Relaxed structures: In4SbP3

In In4SbP3, every Sb atom was replaced by N or As. Each began in the structure of In4SbP3, and the atoms and the lattice relaxed within its symmetry.

In4SbP3 (Cm), relaxed in r2SCAN+D4:
{"group": "Cm", "cell": {"a": 15.85, "b": 4.267, "c": 7.384, "beta": 117.66}, "sites": [["In", "2a", 0.0009, 0, 0.6632], ["In", "2a", 0.2489, 0.5, 0.0668], ["In", "2a", 0.2618, 0, 0.6114], ["In", "2a", 0.4884, 0, 0.1586], ["P", "2a", 0.187, 0, 0.8507], ["P", "2a", 0.4316, 0.5, 0.2654], ["P", "2a", 0.4435, 0, 0.7755], ["Sb", "2a", 0.1854, 0.5, 0.3558]]}

In4P3N (Cm), relaxed in r2SCAN:
{"group": "Cm", "cell": {"a": 14.862, "b": 4.018, "c": 6.941, "beta": 117.76}, "sites": [["In", "2a", 0.0007, 0, 0.3297], ["In", "2a", 0.2518, 0, 0.8878], ["In", "2a", 0.2661, 0.5, 0.4602], ["In", "2a", 0.482, 0, 0.8211], ["N", "2a", 0.3131, 0, 0.6504], ["P", "2a", 0.0561, 0, 0.7271], ["P", "2a", 0.072, 0.5, 0.2373], ["P", "2a", 0.3109, 0.5, 0.1391]]}

In4P3N (Cm), relaxed in PBEsol:
{"group": "Cm", "cell": {"a": 14.795, "b": 4.0, "c": 6.909, "beta": 117.76}, "sites": [["In", "2a", 0.0005, 0, 0.3286], ["In", "2a", 0.2516, 0, 0.8877], ["In", "2a", 0.2666, 0.5, 0.4616], ["In", "2a", 0.482, 0, 0.8211], ["N", "2a", 0.313, 0, 0.6505], ["P", "2a", 0.056, 0, 0.7266], ["P", "2a", 0.0724, 0.5, 0.2372], ["P", "2a", 0.3105, 0.5, 0.1393]]}

In4P3N (Cm), relaxed in r2SCAN+D4:
{"group": "Cm", "cell": {"a": 14.817, "b": 4.005, "c": 6.917, "beta": 117.76}, "sites": [["In", "2a", 0.0006, 0, 0.3294], ["In", "2a", 0.2515, 0, 0.8875], ["In", "2a", 0.2664, 0.5, 0.4606], ["In", "2a", 0.482, 0, 0.8214], ["N", "2a", 0.313, 0, 0.6502], ["P", "2a", 0.056, 0, 0.727], ["P", "2a", 0.0723, 0.5, 0.2375], ["P", "2a", 0.3108, 0.5, 0.139]]}

In4AsP3 (Cm), relaxed in r2SCAN+D4:
{"group": "Cm", "cell": {"a": 15.557, "b": 4.191, "c": 7.254, "beta": 117.79}, "sites": [["As", "2a", 0.1865, 0.5, 0.354], ["In", "2a", 0.0001, 0, 0.6657], ["In", "2a", 0.2498, 0.5, 0.0781], ["In", "2a", 0.2533, 0, 0.5919], ["In", "2a", 0.4961, 0, 0.1638], ["P", "2a", 0.1869, 0, 0.853], ["P", "2a", 0.4357, 0.5, 0.2694], ["P", "2a", 0.4389, 0, 0.7716]]}

In4AsP3 (Cm), held on the lattice of In4SbP3, relaxed in r2SCAN:
{"group": "Cm", "cell": {"a": 15.905, "b": 4.282, "c": 7.412, "beta": 117.67}, "sites": [["As", "2a", 0.1867, 0.5, 0.3542], ["In", "2a", 0, 0, 0.6658], ["In", "2a", 0.2501, 0.5, 0.0783], ["In", "2a", 0.2528, 0, 0.5914], ["In", "2a", 0.4963, 0, 0.1636], ["P", "2a", 0.1871, 0, 0.8533], ["P", "2a", 0.4358, 0.5, 0.2693], ["P", "2a", 0.4386, 0, 0.7716]]}

In4AsP3 (Cm), held on the lattice of In4SbP3, relaxed in PBEsol:
{"group": "Cm", "cell": {"a": 15.822, "b": 4.258, "c": 7.376, "beta": 117.68}, "sites": [["As", "2a", 0.1867, 0.5, 0.3541], ["In", "2a", 0.0001, 0, 0.6658], ["In", "2a", 0.25, 0.5, 0.078], ["In", "2a", 0.2531, 0, 0.5918], ["In", "2a", 0.4961, 0, 0.1634], ["P", "2a", 0.1871, 0, 0.8532], ["P", "2a", 0.4357, 0.5, 0.2694], ["P", "2a", 0.4387, 0, 0.7717]]}

In4AsP3 (Cm), held on the lattice of In4SbP3, relaxed in r2SCAN+D4:
{"group": "Cm", "cell": {"a": 15.85, "b": 4.267, "c": 7.384, "beta": 117.67}, "sites": [["As", "2a", 0.1867, 0.5, 0.3542], ["In", "2a", 0.0001, 0, 0.6658], ["In", "2a", 0.25, 0.5, 0.0782], ["In", "2a", 0.2529, 0, 0.5915], ["In", "2a", 0.4963, 0, 0.1636], ["P", "2a", 0.187, 0, 0.8533], ["P", "2a", 0.4358, 0.5, 0.2693], ["P", "2a", 0.4386, 0, 0.7715]]}
